Relaxed structures: LaSnAlTiO6

A uniaxial stress strained LaSnAlTiO6 along [001]. Positive strain is tensile. The atoms and the rest of the lattice relaxed, so that the only stress is the imposed one.

LaSnAlTiO6 (F-43m), -1.2% uniaxial strain along [001], relaxed in PBEsol (GPAW):
{"group": "I-4m2", "cell": {"a": 5.45, "c": 7.587}, "sites": [["Al", "2d", 0, 0.5, 0.75], ["La", "2b", 0, 0, 0.5], ["O", "4f", 0, 0.5, 0.5033], ["O", "8h", 0.2472, 0.2528, 0.75], ["Sn", "2a", 0, 0, 0], ["Ti", "2c", 0, 0.5, 0.25]]}

LaSnAlTiO6 (F-43m), -2.4% uniaxial strain along [001], relaxed in PBEsol (GPAW):
{"group": "I-4m2", "cell": {"a": 5.471, "c": 7.495}, "sites": [["Al", "2d", 0, 0.5, 0.75], ["La", "2b", 0, 0, 0.5], ["O", "4f", 0, 0.5, 0.5037], ["O", "8h", 0.2473, 0.2527, 0.75], ["Sn", "2a", 0, 0, 0], ["Ti", "2c", 0, 0.5, 0.25]]}

LaSnAlTiO6 (F-43m), -3.6% uniaxial strain along [001], relaxed in PBEsol (GPAW):
{"group": "I-4m2", "cell": {"a": 5.492, "c": 7.403}, "sites": [["Al", "2d", 0, 0.5, 0.75], ["La", "2b", 0, 0, 0.5], ["O", "4f", 0, 0.5, 0.5041], ["O", "8h", 0.2474, 0.2526, 0.75], ["Sn", "2a", 0, 0, 0], ["Ti", "2c", 0, 0.5, 0.25]]}

LaSnAlTiO6 (F-43m), -3.6% uniaxial strain along [001], other dimensions held, relaxed in PBEsol (GPAW):
{"group": "I-4m2", "cell": {"a": 5.43, "c": 7.403}, "sites": [["Al", "2d", 0, 0.5, 0.75], ["La", "2b", 0, 0, 0.5], ["O", "4f", 0, 0.5, 0.504], ["O", "8h", 0.247, 0.253, 0.75], ["Sn", "2a", 0, 0, 0], ["Ti", "2c", 0, 0.5, 0.25]]}
